Computed properties of AuTlTe2 (I-42d)

This crystal was built from CuInTe2 (I-42d) by replacing In by Tl, then replacing Cu by Au.

PBEsol: plane-wave DFT (GPAW), gave the structure
PET-MAD-S 1.6: machine-learned potential, relaxed for itself
r2SCAN: meta-GGA DFT (VASP), relaxed for itself

Computing times, on virtual CPUs of a shared Intel Xeon server
Method | k-points | One run
PBEsol (GPAW) | 7×7×7 | 3.9 min on 6 CPUs
r2SCAN (VASP) | 7×7×7 | not given
HSE06 (VASP) | 4×4×4 | not given
PET-MAD-S 1.6 | n/a | under 1 s on 1 CPU
One run is the wall time to compute the 8-atom cell from scratch, at fixed geometry with those k-points, plus any analysis of its bands, orbitals and charges, which differs between methods.

The density of states is a broadened average over interpolated bands, and can be 20% or more from the value at the Fermi level itself.

Tetragonal, I-42d (No. 122), with a = 6.433 Å, c = 13.000 Å
Au 4a (0, 0, 0)
Tl 4b (0, 0, 1/2)
Te 8d (1/4, 0.276, 0.3750)

Method | Formation energy (eV/atom) | Volume per atom (Å³) | Density of states at E_F (states/eV per atom)
PBEsol | −0.053 | 33.63 | 0.17
PET-MAD-S 1.6 | −0.115 | 34.67 | n/a
r2SCAN | n/a | 34.63 | 0.14

It has no band gap in PBEsol, and the states at the Fermi level are mainly Te p and Au d.

At 0 K, PET-MAD-S 1.6 finds a vibration that is very soft or unstable.